Relaxed structures: RbNaH2O2

One point defect at a time was put into strained RbNaH2O2: O vacancy (5-fold site); Na vacancy; F interstitial. The perfect cell has 36 atoms. Its lattice was held, and the atoms relaxed.

RbNaH2O2 (Pm), under +1% of biaxial strain in the (001) plane (on the ordered crystal's own axes), relaxed in PBE:
{"group": "Pm", "cell": {"a": 4.339, "b": 4.171, "c": 6.13, "beta": 107.99}, "sites": [["H", "1a", 0.081, 0, 0.6308], ["H", "1b", 0.9002, 0.5, 0.362], ["Na", "1a", 0.4612, 0, 0.1611], ["O", "1a", 0.1993, 0, 0.793], ["O", "1b", 0.672, 0.5, 0.2742], ["Rb", "1b", 0.6863, 0.5, 0.7789]]}

A neutral O vacancy (5-fold site) in RbNaH2O2 (Pm), under +1% of biaxial strain in the (001) plane (on the ordered crystal's own axes), 36-atom cell, relaxed in PBE:
35
Lattice="0 8.3416 0 6.2279 -4.1708 -5.8356 -6.7904 4.1708 -5.8249" pbc="T T T"
H 0.846 2.085 -10.009
O -2.354 2.085 -9.929
H -1.389 2.085 -9.779
H -1.607 6.256 -9.562
H 2.988 -0.186 -7.933
H -1.282 3.867 -7.862
H 2.988 4.357 -7.933
H -1.282 8.645 -7.862
Rb -3.311 6.256 -7.241
Rb -3.363 2.085 -7.082
Rb 1.095 2.085 -7.053
Rb 0.909 6.256 -7.111
O 3.193 -0.005 -7.004
O -1.182 4.225 -6.967
O 3.193 4.176 -7.004
O -1.182 8.288 -6.967
Na 3.695 -0.046 -4.856
Na -5.338 4.102 -4.891
Na 3.695 4.217 -4.856
Na -5.338 8.41 -4.891
Na -0.64 4.153 -4.845
Na -0.64 8.36 -4.845
O 4.415 2.085 -4.331
O 0.052 2.085 -4.181
O 0.037 6.256 -4.207
O -4.488 10.427 -4.188
H -3.609 10.427 -3.778
H 0.865 6.256 -3.702
H 0.85 2.085 -3.63
H 1.093 -0.088 -2.191
H 1.093 4.259 -2.191
Rb -0.996 6.256 -1.369
O 1.319 0.002 -1.254
O 1.319 4.168 -1.254
Rb -0.817 2.085 -1.243

A neutral F interstitial in RbNaH2O2 (Pm), under +1% of biaxial strain in the (001) plane (on the ordered crystal's own axes), 36-atom cell, spin-polarized, relaxed in PBE:
37
Lattice="0 8.3416 0 6.2279 -4.1708 -5.8356 -6.7904 4.1708 -5.8249" pbc="T T T"
O -2.224 2.001 -10.059
H -1.338 2.124 -9.684
H -1.606 6.076 -9.666
H -1.343 4.102 -8.089
H 3.122 0.216 -8.043
H -1.293 8.605 -8.03
H 3.121 4.008 -7.892
Rb -3.456 2.117 -7.327
O 3.22 -0.05 -7.115
Rb 1.057 2.127 -7.062
O -1.119 4.163 -7.147
Rb -3.225 6.296 -7.143
O -1.128 8.422 -7.093
Rb 1.021 6.326 -6.978
O -5.427 8.355 -7.049
O 3.149 4.235 -6.95
Na -1.143 4.076 -4.927
Na -5.031 4.23 -4.892
Na -4.958 8.357 -4.879
Na -0.766 8.496 -4.871
Na 3.355 -0.164 -4.821
Na 3.742 4.126 -4.829
O -4.28 10.486 -4.362
F 1.264 -0.737 -4.255
O 4.301 1.972 -4.24
O -0.133 2.274 -4.174
O -1.205 6.216 -4.168
O -4.279 6.274 -4.145
H -0.256 6.466 -4.081
H -3.31 6.307 -4.014
H 0.729 1.957 -3.866
H -3.575 10.48 -3.695
H 1.232 -0.098 -2.203
H 1.113 3.957 -2.133
Rb -0.893 2.081 -1.311
Rb -0.878 6.193 -1.264
O 1.275 0.061 -1.239
